Relaxed structures: ZrMo3S5Te3

One point defect at a time was put into ZrMo3S5Te3: Te-on-S antisite (site 2 of 5); S interstitial. The perfect cell has 36 atoms. Its lattice was held, and the atoms relaxed.

A neutral Te-on-S antisite (site 2 of 5) in ZrMo3S5Te3 (P3m1), 36-atom cell, spin-polarized, relaxed in r2SCAN+D3(BJ):
{"group": "P31m", "cell": {"a": 5.797, "c": 26.191}, "sites": [["Mo", "1a", 0, 0, 0.6331], ["Mo", "2b", "1/3", "2/3", 0.633], ["Mo", "3c", 0, 0.3334, 0.3855], ["Mo", "3c", 0, 0.3441, 0.8685], ["S", "1a", 0, 0, 0.4413], ["S", "1a", 0, 0, 0.9226], ["S", "2b", "1/3", "2/3", 0.4413], ["S", "2b", "1/3", "2/3", 0.8109], ["S", "2b", "1/3", "2/3", 0.9265], ["S", "3c", 0, 0.3336, 0.1949], ["S", "3c", 0, 0.3344, 0.6886], ["Te", "1a", 0, 0, 0.3132], ["Te", "1a", 0, 0, 0.7975], ["Te", "2b", "1/3", "2/3", 0.3132], ["Te", "3c", 0, 0.3326, 0.0476], ["Te", "3c", 0, 0.3331, 0.5607], ["Zr", "1a", 0, 0, 0.1353], ["Zr", "2b", "1/3", "2/3", 0.1351]]}

A neutral Te-on-S antisite (site 2 of 5) in ZrMo3S5Te3 (P3m1), 36-atom cell, spin-polarized, relaxed in rVV10:
{"group": "P31m", "cell": {"a": 5.894, "c": 26.335}, "sites": [["Mo", "1a", 0, 0, 0.6335], ["Mo", "2b", "1/3", "2/3", 0.6335], ["Mo", "3c", 0, 0.3333, 0.3856], ["Mo", "3c", 0, 0.3448, 0.8688], ["S", "1a", 0, 0, 0.4417], ["S", "1a", 0, 0, 0.9231], ["S", "2b", "1/3", "2/3", 0.4417], ["S", "2b", "1/3", "2/3", 0.8107], ["S", "2b", "1/3", "2/3", 0.9273], ["S", "3c", 0, 0.3337, 0.1945], ["S", "3c", 0, 0.3344, 0.6894], ["Te", "1a", 0, 0, 0.3124], ["Te", "1a", 0, 0, 0.797], ["Te", "2b", "1/3", "2/3", 0.3124], ["Te", "3c", 0, 0.3324, 0.0472], ["Te", "3c", 0, 0.3333, 0.5602], ["Zr", "1a", 0, 0, 0.1349], ["Zr", "2b", "1/3", "2/3", 0.1345]]}

A neutral S interstitial in ZrMo3S5Te3 (P3m1), 36-atom cell, spin-polarized, relaxed in r2SCAN+D3(BJ):
37
Lattice="-5.0207 -2.8987 0 0 5.7974 0 0 0 -26.1911" pbc="T T T"
Te -1.278 1.474 -26.123
S -2.966 -0.494 -23.719
S -4.615 2.404 -23.72
S -1.28 2.384 -23.645
Mo -4.598 -1.482 -22.192
Mo -2.983 1.417 -22.192
Mo -1.28 4.369 -22.218
S -2.947 -0.497 -20.708
S -4.634 2.401 -20.708
S -1.28 2.412 -20.735
S -4.629 0.572 -18.105
S -1.281 0.575 -18.105
S -2.955 3.471 -18.104
Mo -4.628 -1.355 -16.668
Mo -2.955 1.543 -16.668
Mo -1.281 4.442 -16.668
Te -4.629 0.581 -14.773
Te -1.282 0.581 -14.773
Te -2.955 3.48 -14.773
S -4.627 -1.227 -11.788
S -2.953 1.671 -11.788
S -1.28 4.571 -11.788
Mo -4.627 0.709 -10.335
Mo -1.28 0.709 -10.334
Mo -2.953 3.608 -10.335
Te -4.626 -1.22 -8.445
Te -2.954 1.679 -8.446
Te -1.28 4.578 -8.446
S -4.633 0.971 -5.478
S -1.278 0.951 -5.468
S -2.944 3.871 -5.477
Zr -4.599 -0.941 -3.919
Zr -2.978 1.958 -3.919
Zr -1.277 4.797 -3.875
S -1.278 0.985 -2.356
Te -4.592 1.021 -1.597
Te -2.985 3.921 -1.597

A neutral S interstitial in ZrMo3S5Te3 (P3m1), 36-atom cell, spin-polarized, relaxed in rVV10:
37
Lattice="-5.1041 -2.9469 0 0 5.8937 0 0 0 -26.3347" pbc="T T T"
Te -1.301 1.482 -26.249
S -3.015 -0.471 -23.857
S -4.692 2.476 -23.857
S -1.301 2.457 -23.767
Mo -4.671 -1.478 -22.304
Mo -3.036 1.469 -22.304
Mo -1.301 4.476 -22.333
S -2.995 -0.476 -20.803
S -4.712 2.471 -20.803
S -1.301 2.483 -20.831
S -4.705 0.591 -18.219
S -1.302 0.594 -18.219
S -3.002 3.538 -18.219
Mo -4.704 -1.369 -16.767
Mo -3.003 1.578 -16.767
Mo -1.302 4.525 -16.768
Te -4.705 0.599 -14.841
Te -1.302 0.599 -14.841
Te -3.003 3.546 -14.841
S -4.704 -1.255 -11.866
S -3.002 1.692 -11.866
S -1.301 4.64 -11.866
Mo -4.704 0.713 -10.398
Mo -1.301 0.714 -10.396
Mo -3.002 3.66 -10.398
Te -4.703 -1.247 -8.476
Te -3.003 1.7 -8.476
Te -1.301 4.645 -8.476
S -1.3 0.93 -5.504
S -4.708 0.958 -5.508
S -2.996 3.905 -5.508
Zr -4.684 -0.99 -3.947
Zr -3.02 1.957 -3.947
Zr -1.3 4.839 -3.886
S -1.3 0.97 -2.377
Te -4.671 1.018 -1.622
Te -3.034 3.965 -1.623
